Relaxed structures: GeO2

In GeO2, one Ge atom in 8 was replaced by V or Sn. All runs used one cell of 24 atoms, in which the atoms and the lattice relaxed.

V substituting for Ge in GeO2 (P42/mnm), 1 in 8, spin-polarized, relaxed in HSE06:
{"group": "Immm", "cell": {"a": 6.228, "b": 6.242, "c": 11.509}, "sites": [["Ge", "2c", 0, 0, 0.5], ["Ge", "4i", 0, 0, 0.2507], ["Ge", "4j", 0, 0.5, 0.1254], ["Ge", "4j", 0, 0.5, 0.3745], ["O", "4g", 0, 0.3063, 0], ["O", "4h", 0, 0.3067, 0.5], ["O", "8l", 0, 0.3059, 0.2494], ["O", "8m", 0.1939, 0, 0.3758], ["O", "8m", 0.1951, 0, 0.1274], ["V", "2a", 0, 0, 0]]}

V substituting for Ge in GeO2 (P42/mnm), 1 in 8, spin-polarized, relaxed in r2SCAN+rVV10:
{"group": "Immm", "cell": {"a": 6.214, "b": 6.231, "c": 11.54}, "sites": [["Ge", "2c", 0, 0, 0.5], ["Ge", "4i", 0, 0, 0.2507], ["Ge", "4j", 0, 0.5, 0.1254], ["Ge", "4j", 0, 0.5, 0.3745], ["O", "4g", 0, 0.3061, 0], ["O", "4h", 0, 0.3061, 0.5], ["O", "8l", 0, 0.3052, 0.2494], ["O", "8m", 0.1946, 0, 0.3759], ["O", "8m", 0.196, 0, 0.1277], ["V", "2a", 0, 0, 0]]}

Sn substituting for Ge in GeO2 (P42/mnm), 1 in 8, relaxed in HSE06:
{"group": "Immm", "cell": {"a": 6.282, "b": 6.33, "c": 11.608}, "sites": [["Ge", "2c", 0, 0, 0.5], ["Ge", "4i", 0, 0, 0.254], ["Ge", "4j", 0, 0.5, 0.126], ["Ge", "4j", 0, 0.5, 0.3725], ["O", "4g", 0, 0.3166, 0], ["O", "4h", 0, 0.3094, 0.5], ["O", "8l", 0, 0.3062, 0.2484], ["O", "8m", 0.1924, 0, 0.3767], ["O", "8m", 0.2008, 0, 0.135], ["Sn", "2a", 0, 0, 0]]}

Sn substituting for Ge in GeO2 (P42/mnm), 1 in 8, relaxed in PBEsol:
{"group": "Immm", "cell": {"a": 6.311, "b": 6.357, "c": 11.696}, "sites": [["Ge", "2c", 0, 0, 0.5], ["Ge", "4i", 0, 0, 0.254], ["Ge", "4j", 0, 0.5, 0.126], ["Ge", "4j", 0, 0.5, 0.3726], ["O", "4g", 0, 0.3166, 0], ["O", "4h", 0, 0.3094, 0.5], ["O", "8l", 0, 0.3061, 0.2485], ["O", "8m", 0.1925, 0, 0.3766], ["O", "8m", 0.2006, 0, 0.1349], ["Sn", "2a", 0, 0, 0]]}

Sn substituting for Ge in GeO2 (P42/mnm), 1 in 8, relaxed in r2SCAN:
{"group": "Immm", "cell": {"a": 6.286, "b": 6.334, "c": 11.642}, "sites": [["Ge", "2c", 0, 0, 0.5], ["Ge", "4i", 0, 0, 0.254], ["Ge", "4j", 0, 0.5, 0.126], ["Ge", "4j", 0, 0.5, 0.3724], ["O", "4g", 0, 0.3164, 0], ["O", "4h", 0, 0.3091, 0.5], ["O", "8l", 0, 0.3058, 0.2484], ["O", "8m", 0.1927, 0, 0.3766], ["O", "8m", 0.2011, 0, 0.135], ["Sn", "2a", 0, 0, 0]]}

Sn substituting for Ge in GeO2 (P42/mnm), 1 in 8, relaxed in r2SCAN+rVV10:
{"group": "Immm", "cell": {"a": 6.266, "b": 6.314, "c": 11.638}, "sites": [["Ge", "2c", 0, 0, 0.5], ["Ge", "4i", 0, 0, 0.254], ["Ge", "4j", 0, 0.5, 0.126], ["Ge", "4j", 0, 0.5, 0.3725], ["O", "4g", 0, 0.3162, 0], ["O", "4h", 0, 0.3087, 0.5], ["O", "8l", 0, 0.3054, 0.2484], ["O", "8m", 0.1931, 0, 0.3766], ["O", "8m", 0.2014, 0, 0.135], ["Sn", "2a", 0, 0, 0]]}
